Orthorhombic GeAs2S2Te2 from first principles

This crystal was modelled from GeSb2S2Te2 (Pmm2; itself made from GeSb2Te4 by substitution) by replacing Sb by As.

We optimised the atoms and lattice with plane-wave r2SCAN in our DFT code, keeping the symmetry. For comparison we relaxed it with PBEsol (our DFT code) and the machine-learned potential PET-OMat-S.

Computing times, on virtual CPUs of a shared AMD EPYC server
Method | k-points | One run
r2SCAN (our DFT code) | 5×5×3 | 94 s on 1 CPU
r2SCAN (GPAW) | 5×5×3 | not given
PBEsol (our DFT code) | 5×5×3 | 48 s on 1 CPU
TM (VASP) | 5×5×3 | not given
PET-OMat-S | n/a | under 1 s on 1 CPU
One run is the wall time to compute the 14-atom cell from scratch, at fixed geometry with those k-points, plus any analysis of its bands, orbitals and charges, which differs between methods.

A machine-learned potential finds that this structure, once disturbed, distorts and gains at least 90 meV per atom. The formation energy's elemental references include the S8 molecule. The density of states is a broadened average over interpolated bands, and can be 20% or more from the value at the Fermi level itself.

The crystal is orthorhombic (Pmm2). Its primitive cell in fractional coordinates:
a, b, c = 5.545, 5.662, 11.449 Å; α, β, γ = 90°, 90°, 90°
S 0 0 0.7702
S 0.5 0.5 0.7823
S 0 0.5 0.0243
S 0.5 0.5 0.2571
Ge 0 0 0.9636
Ge 0.5 0.5 0.4524
As 0 0 0.4756
As 0 0.5 0.2225
As 0.5 0.5 0.9716
As 0.5 0 0.7622
Te 0.5 0 0.0208
Te 0 0 0.2509
Te 0.5 0 0.5251
Te 0 0.5 0.5216

Property | Method and value
Formation energy (eV/atom) | r2SCAN gives 0.059, PBEsol gives 0.019, PET-OMat-S gives 0.042
Volume per atom (Å³) | r2SCAN gives 25.68, PBEsol gives 24.35, PET-OMat-S gives 25.97
Density of states within 0.4 eV of E_F (states/eV per atom) | r2SCAN gives 0.27, PBEsol gives 0.31

It has no band gap in r2SCAN, and the states at the Fermi level are mainly As p and Te p.

At 0 K, PET-OMat-S finds it unstable, with imaginary vibration at the zone centre (down to 192i cm⁻¹). In r2SCAN it is unstable against its elements.